Relaxed structures: NaSrSb

A uniaxial stress strained NaSrSb along [1-100]. Positive strain is tensile. Indices refer to the conventional cell of the ordered crystal (P63/mmc). The atoms and the rest of the lattice relaxed, so that the only stress is the imposed one.

NaSrSb (P63/mmc), relaxed in HSE06 (VASP):
{"group": "P6_3/mmc", "cell": {"a": 5.652, "c": 6.907}, "sites": [["Na", "2a", 0, 0, 0], ["Sb", "2d", "1/3", "2/3", 0.75], ["Sr", "2c", "1/3", "2/3", 0.25]]}

NaSrSb (P63/mmc), relaxed in AM05 (VASP):
{"group": "P6_3/mmc", "cell": {"a": 5.631, "c": 6.842}, "sites": [["Na", "2a", 0, 0, 0], ["Sb", "2d", "1/3", "2/3", 0.75], ["Sr", "2c", "1/3", "2/3", 0.25]]}

NaSrSb (P63/mmc), relaxed in rSCAN (VASP):
{"group": "P6_3/mmc", "cell": {"a": 5.658, "c": 6.92}, "sites": [["Na", "2a", 0, 0, 0], ["Sb", "2d", "1/3", "2/3", 0.75], ["Sr", "2c", "1/3", "2/3", 0.25]]}

NaSrSb (P63/mmc), relaxed in TPSSh (VASP):
{"group": "P6_3/mmc", "cell": {"a": 5.67, "c": 6.925}, "sites": [["Na", "2a", 0, 0, 0], ["Sb", "2d", "1/3", "2/3", 0.75], ["Sr", "2c", "1/3", "2/3", 0.25]]}

NaSrSb (P63/mmc), -0.5% uniaxial strain along [1-100], relaxed in HSE06 (VASP):
{"group": "Cmcm", "cell": {"a": 5.676, "b": 9.741, "c": 6.908}, "sites": [["Na", "4a", 0, 0, 0], ["Sb", "4c", 0, 0.3315, 0.25], ["Sr", "4c", 0, 0.334, 0.75]]}

NaSrSb (P63/mmc), -0.5% uniaxial strain along [1-100], relaxed in PBEsol (Quantum ESPRESSO):
{"group": "Cmcm", "cell": {"a": 5.627, "b": 9.66, "c": 6.809}, "sites": [["Na", "4a", 0, 0, 0], ["Sb", "4c", 0, 0.3317, 0.25], ["Sr", "4c", 0, 0.3339, 0.75]]}

NaSrSb (P63/mmc), -0.5% uniaxial strain along [1-100], relaxed in r2SCAN (VASP):
{"group": "Cmcm", "cell": {"a": 5.673, "b": 9.737, "c": 6.932}, "sites": [["Na", "4a", 0, 0, 0], ["Sb", "4c", 0, 0.3316, 0.25], ["Sr", "4c", 0, 0.3339, 0.75]]}

NaSrSb (P63/mmc), -0.5% uniaxial strain along [1-100], relaxed in AM05 (VASP):
{"group": "Cmcm", "cell": {"a": 5.653, "b": 9.704, "c": 6.843}, "sites": [["Na", "4a", 0, 0, 0], ["Sb", "4c", 0, 0.3317, 0.25], ["Sr", "4c", 0, 0.3339, 0.75]]}

NaSrSb (P63/mmc), -0.5% uniaxial strain along [1-100], relaxed in rSCAN (VASP):
{"group": "Cmcm", "cell": {"a": 5.684, "b": 9.751, "c": 6.923}, "sites": [["Na", "4a", 0, 0, 0], ["Sb", "4c", 0, 0.3314, 0.25], ["Sr", "4c", 0, 0.334, 0.75]]}

NaSrSb (P63/mmc), -0.5% uniaxial strain along [1-100], relaxed in SCAN+rVV10 (VASP):
{"group": "Cmcm", "cell": {"a": 5.648, "b": 9.691, "c": 6.863}, "sites": [["Na", "4a", 0, 0, 0], ["Sb", "4c", 0, 0.3312, 0.25], ["Sr", "4c", 0, 0.3343, 0.75]]}

NaSrSb (P63/mmc), -0.5% uniaxial strain along [1-100], relaxed in TPSSh (VASP):
{"group": "Cmcm", "cell": {"a": 5.693, "b": 9.771, "c": 6.926}, "sites": [["Na", "4a", 0, 0, 0], ["Sb", "4c", 0, 0.3316, 0.25], ["Sr", "4c", 0, 0.3339, 0.75]]}

NaSrSb (P63/mmc), -0.5% uniaxial strain along [1-100], relaxed in LDA (SIESTA):
{"group": "Cmcm", "cell": {"a": 5.574, "b": 9.567, "c": 6.734}, "sites": [["Na", "4a", 0, 0, 0], ["Sb", "4c", 0, 0.3317, 0.25], ["Sr", "4c", 0, 0.3339, 0.75]]}

NaSrSb (P63/mmc), +0.5% uniaxial strain along [1-100], relaxed in HSE06 (VASP):
{"group": "Cmcm", "cell": {"a": 5.628, "b": 9.839, "c": 6.906}, "sites": [["Na", "4a", 0, 0, 0], ["Sb", "4c", 0, 0.3352, 0.75], ["Sr", "4c", 0, 0.3327, 0.25]]}

NaSrSb (P63/mmc), +0.5% uniaxial strain along [1-100], relaxed in PBEsol (Quantum ESPRESSO):
{"group": "Cmcm", "cell": {"a": 5.584, "b": 9.757, "c": 6.807}, "sites": [["Na", "4a", 0, 0, 0], ["Sb", "4c", 0, 0.335, 0.75], ["Sr", "4c", 0, 0.3328, 0.25]]}

NaSrSb (P63/mmc), +0.5% uniaxial strain along [1-100], relaxed in r2SCAN (VASP):
{"group": "Cmcm", "cell": {"a": 5.628, "b": 9.835, "c": 6.929}, "sites": [["Na", "4a", 0, 0, 0], ["Sb", "4c", 0, 0.335, 0.75], ["Sr", "4c", 0, 0.3327, 0.25]]}

NaSrSb (P63/mmc), +0.5% uniaxial strain along [1-100], relaxed in AM05 (VASP):
{"group": "Cmcm", "cell": {"a": 5.61, "b": 9.802, "c": 6.841}, "sites": [["Na", "4a", 0, 0, 0], ["Sb", "4c", 0, 0.335, 0.75], ["Sr", "4c", 0, 0.3328, 0.25]]}

NaSrSb (P63/mmc), +0.5% uniaxial strain along [1-100], relaxed in rSCAN (VASP):
{"group": "Cmcm", "cell": {"a": 5.633, "b": 9.849, "c": 6.92}, "sites": [["Na", "4a", 0, 0, 0], ["Sb", "4c", 0, 0.3352, 0.75], ["Sr", "4c", 0, 0.3327, 0.25]]}

NaSrSb (P63/mmc), +0.5% uniaxial strain along [1-100], relaxed in SCAN+rVV10 (VASP):
{"group": "Cmcm", "cell": {"a": 5.602, "b": 9.788, "c": 6.861}, "sites": [["Na", "4a", 0, 0, 0], ["Sb", "4c", 0, 0.3352, 0.75], ["Sr", "4c", 0, 0.3326, 0.25]]}

NaSrSb (P63/mmc), +0.5% uniaxial strain along [1-100], relaxed in TPSSh (VASP):
{"group": "Cmcm", "cell": {"a": 5.648, "b": 9.869, "c": 6.924}, "sites": [["Na", "4a", 0, 0, 0], ["Sb", "4c", 0, 0.335, 0.75], ["Sr", "4c", 0, 0.3327, 0.25]]}

NaSrSb (P63/mmc), +0.5% uniaxial strain along [1-100], relaxed in LDA (SIESTA):
{"group": "Cmcm", "cell": {"a": 5.529, "b": 9.663, "c": 6.732}, "sites": [["Na", "4a", 0, 0, 0], ["Sb", "4c", 0, 0.335, 0.75], ["Sr", "4c", 0, 0.3328, 0.25]]}

NaSrSb (P63/mmc), +1% uniaxial strain along [1-100], relaxed in HSE06 (VASP):
{"group": "Cmcm", "cell": {"a": 5.605, "b": 9.888, "c": 6.906}, "sites": [["Na", "4a", 0, 0, 0], ["Sb", "4c", 0, 0.3369, 0.75], ["Sr", "4c", 0, 0.332, 0.25]]}

NaSrSb (P63/mmc), +1% uniaxial strain along [1-100], relaxed in PBEsol (Quantum ESPRESSO):
{"group": "Cmcm", "cell": {"a": 5.563, "b": 9.806, "c": 6.806}, "sites": [["Na", "4a", 0, 0, 0], ["Sb", "4c", 0, 0.3366, 0.75], ["Sr", "4c", 0, 0.3322, 0.25]]}

NaSrSb (P63/mmc), +1% uniaxial strain along [1-100], relaxed in r2SCAN (VASP):
{"group": "Cmcm", "cell": {"a": 5.607, "b": 9.884, "c": 6.928}, "sites": [["Na", "4a", 0, 0, 0], ["Sb", "4c", 0, 0.3368, 0.75], ["Sr", "4c", 0, 0.3321, 0.25]]}

NaSrSb (P63/mmc), +1% uniaxial strain along [1-100], relaxed in AM05 (VASP):
{"group": "Cmcm", "cell": {"a": 5.588, "b": 9.851, "c": 6.84}, "sites": [["Na", "4a", 0, 0, 0], ["Sb", "4c", 0, 0.3366, 0.75], ["Sr", "4c", 0, 0.3322, 0.25]]}

NaSrSb (P63/mmc), +1% uniaxial strain along [1-100], relaxed in rSCAN (VASP):
{"group": "Cmcm", "cell": {"a": 5.609, "b": 9.898, "c": 6.921}, "sites": [["Na", "4a", 0, 0, 0], ["Sb", "4c", 0, 0.337, 0.75], ["Sr", "4c", 0, 0.332, 0.25]]}

NaSrSb (P63/mmc), +1% uniaxial strain along [1-100], relaxed in SCAN+rVV10 (VASP):
{"group": "Cmcm", "cell": {"a": 5.575, "b": 9.837, "c": 6.863}, "sites": [["Na", "4a", 0, 0, 0], ["Sb", "4c", 0, 0.3371, 0.75], ["Sr", "4c", 0, 0.3319, 0.25]]}

NaSrSb (P63/mmc), +1% uniaxial strain along [1-100], relaxed in TPSSh (VASP):
{"group": "Cmcm", "cell": {"a": 5.626, "b": 9.918, "c": 6.923}, "sites": [["Na", "4a", 0, 0, 0], ["Sb", "4c", 0, 0.3367, 0.75], ["Sr", "4c", 0, 0.3321, 0.25]]}

NaSrSb (P63/mmc), +1% uniaxial strain along [1-100], relaxed in LDA (SIESTA):
{"group": "Cmcm", "cell": {"a": 5.507, "b": 9.711, "c": 6.731}, "sites": [["Na", "4a", 0, 0, 0], ["Sb", "4c", 0, 0.3366, 0.75], ["Sr", "4c", 0, 0.3323, 0.25]]}

NaSrSb (P63/mmc), +1% uniaxial strain along [1-100], other dimensions held, relaxed in HSE06 (VASP):
{"group": "Cmcm", "cell": {"a": 5.652, "b": 9.888, "c": 6.907}, "sites": [["Na", "4a", 0, 0, 0], ["Sb", "4c", 0, 0.3353, 0.75], ["Sr", "4c", 0, 0.3326, 0.25]]}

NaSrSb (P63/mmc), +1% uniaxial strain along [1-100], other dimensions held, relaxed in PBEsol (Quantum ESPRESSO):
{"group": "Cmcm", "cell": {"a": 5.605, "b": 9.806, "c": 6.808}, "sites": [["Na", "4a", 0, 0, 0], ["Sb", "4c", 0, 0.3352, 0.75], ["Sr", "4c", 0, 0.3327, 0.25]]}

NaSrSb (P63/mmc), +1% uniaxial strain along [1-100], other dimensions held, relaxed in r2SCAN (VASP):
{"group": "Cmcm", "cell": {"a": 5.65, "b": 9.884, "c": 6.931}, "sites": [["Na", "4a", 0, 0, 0], ["Sb", "4c", 0, 0.3353, 0.75], ["Sr", "4c", 0, 0.3326, 0.25]]}

NaSrSb (P63/mmc), +1% uniaxial strain along [1-100], other dimensions held, relaxed in AM05 (VASP):
{"group": "Cmcm", "cell": {"a": 5.631, "b": 9.851, "c": 6.842}, "sites": [["Na", "4a", 0, 0, 0], ["Sb", "4c", 0, 0.3352, 0.75], ["Sr", "4c", 0, 0.3327, 0.25]]}

NaSrSb (P63/mmc), +1% uniaxial strain along [1-100], other dimensions held, relaxed in rSCAN (VASP):
{"group": "Cmcm", "cell": {"a": 5.658, "b": 9.898, "c": 6.92}, "sites": [["Na", "4a", 0, 0, 0], ["Sb", "4c", 0, 0.3353, 0.75], ["Sr", "4c", 0, 0.3326, 0.25]]}

NaSrSb (P63/mmc), +1% uniaxial strain along [1-100], other dimensions held, relaxed in SCAN+rVV10 (VASP):
{"group": "Cmcm", "cell": {"a": 5.623, "b": 9.837, "c": 6.861}, "sites": [["Na", "4a", 0, 0, 0], ["Sb", "4c", 0, 0.3354, 0.75], ["Sr", "4c", 0, 0.3326, 0.25]]}

NaSrSb (P63/mmc), +1% uniaxial strain along [1-100], other dimensions held, relaxed in TPSSh (VASP):
{"group": "Cmcm", "cell": {"a": 5.67, "b": 9.918, "c": 6.925}, "sites": [["Na", "4a", 0, 0, 0], ["Sb", "4c", 0, 0.3352, 0.75], ["Sr", "4c", 0, 0.3326, 0.25]]}

NaSrSb (P63/mmc), +1% uniaxial strain along [1-100], other dimensions held, relaxed in LDA (SIESTA):
{"group": "Cmcm", "cell": {"a": 5.551, "b": 9.711, "c": 6.733}, "sites": [["Na", "4a", 0, 0, 0], ["Sb", "4c", 0, 0.3351, 0.75], ["Sr", "4c", 0, 0.3327, 0.25]]}
